Relaxed structures: In3AlN2As2

In In3AlN2As2, a fraction x of the As atoms was replaced by P. Every composition used one cell of 16 atoms with 4 of these sites, and the atoms and the lattice relaxed.

In3AlN2As2 (Pm), relaxed in r2SCAN (VASP):
{"group": "Pm", "cell": {"a": 6.314, "b": 3.786, "c": 7.525, "beta": 99.4}, "sites": [["Al", "1a", 0.5908, 0, 0.6407], ["As", "1a", 0.1957, 0, 0.6617], ["As", "1b", 0.0596, 0.5, 0.1534], ["In", "1a", 0.9401, 0, 0.3501], ["In", "1b", 0.4559, 0.5, 0.3208], ["In", "1b", 0.9948, 0.5, 0.7955], ["N", "1a", 0.6054, 0, 0.387], ["N", "1b", 0.6576, 0.5, 0.691]]}

In3AlN2As2 (Pm), relaxed in PBEsol (VASP):
{"group": "Pm", "cell": {"a": 6.341, "b": 3.692, "c": 7.614, "beta": 97.23}, "sites": [["Al", "1a", 0.5966, 0, 0.6449], ["As", "1a", 0.1944, 0, 0.6427], ["As", "1b", 0.0668, 0.5, 0.1469], ["In", "1a", 0.9342, 0, 0.3463], ["In", "1b", 0.4444, 0.5, 0.3278], ["In", "1b", 0.9948, 0.5, 0.7956], ["N", "1a", 0.6056, 0, 0.3924], ["N", "1b", 0.6632, 0.5, 0.7035]]}

In6Al2N4As3P (Cm), relaxed in PBEsol (VASP):
{"group": "Cm", "cell": {"a": 12.542, "b": 7.439, "c": 9.141, "beta": 125.37}, "sites": [["Al", "2a", 0.4682, 0.5, 0.3527], ["Al", "2a", 0.4736, 0, 0.3543], ["As", "2a", 0.2728, 0, 0.3524], ["As", "4b", 0.4599, 0.2498, 0.853], ["In", "2a", 0.2943, 0, 0.6536], ["In", "2a", 0.2975, 0.5, 0.6474], ["In", "4b", 0.0652, 0.252, 0.6776], ["In", "4b", 0.1021, 0.2528, 0.2095], ["N", "2a", 0.1051, 0, 0.6075], ["N", "2a", 0.1104, 0.5, 0.6085], ["N", "4b", 0.4772, 0.2499, 0.2973], ["P", "2a", 0.2693, 0.5, 0.3488]]}

In3AlN2AsP (P1), relaxed in r2SCAN (VASP):
16
Lattice="-6.2212 3.7687 0.4958 6.2221 3.7713 -0.5021 0.5236 -3.7633 -7.3543" pbc="T T T"
In 0.43 -1.853 -5.95
In 0.451 1.861 -5.759
N 2.538 1.883 -5.206
Al 2.898 -0.054 -4.939
N -3.73 1.886 -4.887
P -0.834 -0.028 -4.751
As -0.858 3.809 -4.769
Al -3.274 0.054 -4.456
N 2.674 3.83 -3.043
In 3.491 1.878 -2.72
In 0.502 -0.036 -2.583
In 0.556 3.818 -2.573
N -3.594 3.714 -2.532
In -2.62 1.898 -2.019
P -0.264 1.898 -1.161
As -0.391 5.655 -1.037

In3AlN2AsP (P1), relaxed in PBEsol (VASP):
16
Lattice="-6.2218 3.7354 0.4628 6.2251 3.7424 -0.4713 0.4846 -3.7299 -7.3561" pbc="T T T"
In 0.401 -1.837 -5.959
In 0.417 1.853 -5.739
N 2.508 1.869 -5.233
Al 2.849 -0.049 -4.943
N -3.762 1.868 -4.946
P -0.862 -0.034 -4.727
As -0.886 3.797 -4.721
Al -3.318 0.047 -4.492
N 2.667 3.796 -3.043
In 3.514 1.86 -2.72
In 0.496 -0.044 -2.577
N -3.614 3.684 -2.563
In 0.565 3.794 -2.553
In -2.608 1.883 -2.068
P -0.278 1.882 -1.156
As -0.407 5.61 -1.009

In6Al2N4AsP3 (Cm), relaxed in PBEsol (VASP):
{"group": "Cm", "cell": {"a": 12.367, "b": 7.47, "c": 8.943, "beta": 125.72}, "sites": [["Al", "4b", 0.2158, 0.2566, 0.3508], ["As", "2a", 0.2205, 0, 0.8602], ["In", "2a", 0.3167, 0, 0.6668], ["In", "2a", 0.3206, 0.5, 0.6937], ["In", "2a", 0.347, 0.5, 0.1955], ["In", "2a", 0.359, 0, 0.2242], ["In", "4b", 0.0506, 0.2437, 0.6542], ["N", "2a", 0.2197, 0.5, 0.2835], ["N", "2a", 0.2279, 0, 0.3083], ["N", "4b", 0.36, 0.2574, 0.6112], ["P", "2a", 0.2011, 0.5, 0.8421], ["P", "4b", 0.0173, 0.2447, 0.3466]]}

In3AlN2P2 (Pm), relaxed in r2SCAN (VASP):
{"group": "Pm", "cell": {"a": 6.193, "b": 3.716, "c": 7.264, "beta": 97.04}, "sites": [["Al", "1a", 0.5783, 0, 0.6483], ["In", "1a", 0.9498, 0, 0.3468], ["In", "1b", 0.4562, 0.5, 0.3076], ["In", "1b", 0.9957, 0.5, 0.7975], ["N", "1a", 0.6077, 0, 0.3847], ["N", "1b", 0.6535, 0.5, 0.7065], ["P", "1a", 0.1875, 0, 0.6559], ["P", "1b", 0.0711, 0.5, 0.1526]]}

In3AlN2P2 (Pm), relaxed in PBEsol (VASP):
{"group": "Pm", "cell": {"a": 6.182, "b": 3.705, "c": 7.245, "beta": 97.03}, "sites": [["Al", "1a", 0.5816, 0, 0.6497], ["In", "1a", 0.9476, 0, 0.3448], ["In", "1b", 0.4529, 0.5, 0.3118], ["In", "1b", 0.9971, 0.5, 0.7961], ["N", "1a", 0.6075, 0, 0.3851], ["N", "1b", 0.6542, 0.5, 0.7086], ["P", "1a", 0.1885, 0, 0.6528], ["P", "1b", 0.0705, 0.5, 0.151]]}
